Tetragonal RhPd4Zn5 from first principles

The starting structure is a calculated one from the Alexandria database (agm003645198).

Our DFT code relaxed the cell in r2SCAN, with our DFT code's soft PAW datasets, plane waves to 500 eV, Gaussian smearing of 0.1 eV. A copy was also relaxed with PBEsol (our DFT code) and the machine-learned potential PET-OMAD-S.

Computing times, on virtual CPUs of a shared AMD EPYC server
Method | k-points | One run
r2SCAN (our DFT code) | 10×10×2 | 52 s on 1 CPU
r2SCAN (VASP) | 10×10×2 | not given
PBEsol (our DFT code) | 10×10×2 | 37 s on 1 CPU
r2SCAN (our DFT code, second run) | 10×10×2 | 62 s on 1 CPU
HSE06 (our DFT code) | 10×10×2 | 36 s on 6 CPUs
HISS (our DFT code) | 10×10×2 | 47 s on 6 CPUs
PET-OMAD-S | n/a | under 1 s on 1 CPU
One run is the wall time to compute the 10-atom cell from scratch, at fixed geometry with those k-points, plus any analysis of its bands, orbitals and charges, which differs between methods.

The density of states is a broadened average over interpolated bands, and can be 20% or more from the value at the Fermi level itself.

The crystal is tetragonal (P4/mmm). Its primitive cell in POSCAR format:
RhPd4Zn5
1.0
3.0483 0 0
0 3.0483 0
0 0 14.8159
Zn Rh Pd
5 1 4
Direct
0.5 0.5 0.5
0.5 0.5 0.0956
0.5 0.5 0.9044
0.5 0.5 0.2984
0.5 0.5 0.7016
0 0 0
0 0 0.1996
0 0 0.8004
0 0 0.3998
0 0 0.6002

Property | Method and value
Formation energy (eV/atom) | r2SCAN gives −0.578, PBEsol gives −0.547, PET-OMAD-S gives −0.559
Volume per atom (Å³) | r2SCAN gives 13.77, PBEsol gives 13.56, PET-OMAD-S gives 13.55
Density of states at E_F (states/eV per atom) | r2SCAN gives 0.26, PBEsol gives 0.27
Highest phonon at Γ (cm⁻¹) | PBEsol gives 220, PET-OMAD-S gives 214

It has no band gap in r2SCAN. It has none in HSE06 or HISS either.

At 0 K, PBEsol finds almost no stiffness against one strain.